Trigonal TaTi3S8 from first principles

TaTi3S8 was modelled from TaTi3Se8 (P-3m1; itself made from TiSe2 by substitution) by replacing Se by S.

We optimised the atoms and lattice with plane-wave PBE+D3(BJ) in GPAW, keeping the symmetry. We then ran r2SCAN+rVV10 (VASP) on the result. For comparison we relaxed it with LDA (VASP).

Computing times, on virtual CPUs of a shared server
Method | k-points | One run
PBE+D3(BJ) (GPAW) | 11×11×2 | 2.4 min on 8 CPUs
LDA (VASP) | 11×11×2 | not given
r2SCAN+rVV10 (VASP) | 11×11×2 | not given
One run is the wall time to compute the 12-atom cell from scratch, at fixed geometry with those k-points, plus any analysis of its bands, orbitals and charges, which differs between methods.

The density of states is a broadened average over interpolated bands, and can be 20% or more from the value at the Fermi level itself. The formation energy's elemental references include the S8 molecule.

data_TaTi3S8
_symmetry_space_group_name_H-M 'P-3m1'
_symmetry_Int_Tables_number 164
_cell_length_a 3.35
_cell_length_b 3.35
_cell_length_c 22.335
_cell_angle_alpha 90
_cell_angle_beta 90
_cell_angle_gamma 120
loop_
_atom_site_label
_atom_site_fract_x
_atom_site_fract_y
_atom_site_fract_z
Ti1 0 0 0.2525
Ti2 0 0 0.5
S1 0.6667 0.3333 0.0688
S2 0.3333 0.6667 0.188
S3 0.6667 0.3333 0.3166
S4 0.3333 0.6667 0.4357
Ta1 0 0 0

Formation energy (eV/atom): PBE+D3(BJ) gives −1.367, LDA gives −1.401
Volume per atom (Å³): PBE+D3(BJ) gives 18.09, LDA gives 17.48
Density of states within 0.4 eV of E_F (states/eV per atom): PBE+D3(BJ) gives 0.29, r2SCAN+rVV10 gives 0.24, LDA gives 0.30

It has no band gap in PBE+D3(BJ), and the states at the Fermi level are mainly Ti d, Ta d and S p. The tight-binding model GFN1-xTB disagrees on the density of states within 0.4 eV of E_F, giving 0.64 states/eV per atom.